Relaxed structures: La2LuAlO6

In La2LuAlO6, every La atom was replaced by Sc or Y. Each began in the structure of La2LuAlO6, and the atoms and the lattice relaxed within its symmetry.

La2LuAlO6 (R-3), relaxed in r2SCAN:
{"group": "R-3", "cell": {"a": 5.694, "c": 13.609}, "sites": [["Al", "3b", 0, 0, 0.5], ["La", "6c", 0, 0, 0.2548], ["Lu", "3a", 0, 0, 0], ["O", "18f", 0.0262, 0.4336, 0.2473]]}

La2LuAlO6 (R-3), relaxed in PBEsol:
{"group": "R-3", "cell": {"a": 5.678, "c": 13.505}, "sites": [["Al", "3b", 0, 0, 0.5], ["La", "6c", 0, 0, 0.2559], ["Lu", "3a", 0, 0, 0], ["O", "18f", 0.0267, 0.4313, 0.2479]]}

La2LuAlO6 (R-3), relaxed in r2SCAN+D3(BJ):
{"group": "R-3", "cell": {"a": 5.678, "c": 13.562}, "sites": [["Al", "3b", 0, 0, 0.5], ["La", "6c", 0, 0, 0.2544], ["Lu", "3a", 0, 0, 0], ["O", "18f", 0.0261, 0.434, 0.2472]]}

Sc2LuAlO6 (R-3), relaxed in PBEsol:
{"group": "R-3", "cell": {"a": 5.4, "c": 13.554}, "sites": [["Al", "3b", 0, 0, 0.5], ["Lu", "3a", 0, 0, 0], ["O", "18f", 0.0085, 0.7211, 0.5874], ["Sc", "6c", 0, 0, 0.2929]]}

Sc2LuAlO6 (R-3), relaxed in r2SCAN+D3(BJ):
{"group": "R-3", "cell": {"a": 5.402, "c": 13.494}, "sites": [["Al", "3b", 0, 0, 0.5], ["Lu", "3a", 0, 0, 0], ["O", "18f", 0.0091, 0.2873, 0.5869], ["Sc", "6c", 0, 0, 0.2918]]}

Y2LuAlO6 (R-3), relaxed in PBEsol:
{"group": "R-3", "cell": {"a": 5.589, "c": 13.311}, "sites": [["Al", "3b", 0, 0, 0.5], ["Lu", "3a", 0, 0, 0], ["O", "18f", 0.0376, 0.4112, 0.252], ["Y", "6c", 0, 0, 0.2743]]}

Y2LuAlO6 (R-3), relaxed in r2SCAN+D3(BJ):
{"group": "R-3", "cell": {"a": 5.588, "c": 13.264}, "sites": [["Al", "3b", 0, 0, 0.5], ["Lu", "3a", 0, 0, 0], ["O", "18f", 0.0369, 0.4123, 0.2513], ["Y", "6c", 0, 0, 0.2718]]}

Y2LuAlO6 (R-3), held on the lattice of La2LuAlO6, relaxed in r2SCAN:
{"group": "R-3", "cell": {"a": 5.694, "c": 13.611}, "sites": [["Al", "3b", 0, 0, 0.5], ["Lu", "3a", 0, 0, 0], ["O", "18f", 0.0387, 0.2936, 0.5861], ["Y", "6c", 0, 0, 0.2777]]}

Y2LuAlO6 (R-3), held on the lattice of La2LuAlO6, relaxed in PBEsol:
{"group": "R-3", "cell": {"a": 5.678, "c": 13.505}, "sites": [["Al", "3b", 0, 0, 0.5], ["Lu", "3a", 0, 0, 0], ["O", "18f", 0.0377, 0.2937, 0.5865], ["Y", "6c", 0, 0, 0.2783]]}

Y2LuAlO6 (R-3), held on the lattice of La2LuAlO6, relaxed in r2SCAN+D3(BJ):
{"group": "R-3", "cell": {"a": 5.678, "c": 13.562}, "sites": [["Al", "3b", 0, 0, 0.5], ["Lu", "3a", 0, 0, 0], ["O", "18f", 0.0392, 0.2941, 0.5859], ["Y", "6c", 0, 0, 0.2769]]}
